Crystal record: AlIn7Ga4As12 (P1)

AlIn7Ga4As12 was modelled from In2GaN3 (Cm; itself made from InN by substitution) by replacing N by As, then replacing 12.5% of the In by Al in an ordered pattern.

Structure relaxed by PBE in a DFT program. Relaxed separately: the machine-learned potential PET-OMat-S.

Computing times, on virtual CPUs of a shared Intel Xeon (Granite Rapids) server
Method | k-points | One run
PBE | 3×3×2 | 7.1 min on 2 CPUs
r2SCAN | 3×3×2 | 4.6 min on 2 CPUs
HSEsol | 2×2×1 | 6 min on 4 CPUs
PET-OMat-S | n/a | under 1 s on 1 CPU
One run is the wall time to compute the 24-atom cell from scratch, at fixed geometry with those k-points, plus any analysis of its bands, orbitals and charges, which differs between methods.

The crystal is triclinic (P1). Its primitive cell in POSCAR format:
AlIn7Ga4As12
1.0
2.0753 -2.1141 7.6043
0.0014 -8.4582 -0.0009
10.1168 4.2275 0.0816
As Ga Al In
12 4 1 7
Direct
0.3187 0.8331 0.8252
0.3205 0.3336 0.8266
0.5222 0.6698 0.098
0.5397 0.1569 0.0874
0.9486 0.3442 0.1605
0.9621 0.8419 0.1663
0.1939 0.6746 0.4217
0.1935 0.1498 0.4213
0.6463 0.8244 0.4711
0.6392 0.3246 0.4688
0.852 0.6697 0.771
0.8485 0.1769 0.7735
0.5588 0.831 0.946
0.5588 0.337 0.9497
0.7689 0.6691 0.2182
0.7737 0.1628 0.2165
0.2196 0.8313 0.2727
0.2213 0.3305 0.2716
0.4436 0.6679 0.5523
0.4428 0.1636 0.5533
0.8851 0.8359 0.611
0.8821 0.3303 0.606
0.1101 0.1708 0.8946
0.1102 0.6703 0.8968

Formation energy (eV/atom): PBE gives −0.268, PET-OMat-S gives −0.265
Volume per atom (Å³): PBE gives 27.06, PET-OMat-S gives 27.11
Bulk modulus (GPa): PET-OMat-S gives 52

It has no band gap in PBE. The tight-binding model GFN1-xTB has no result, as it failed a test of convergence.

At 0 K, PET-OMat-S finds no imaginary vibration at the zone centre. Its PBE energy of mixing from In2GaAs3 and Al2GaAs3 in the Cm structure is +5 meV/atom.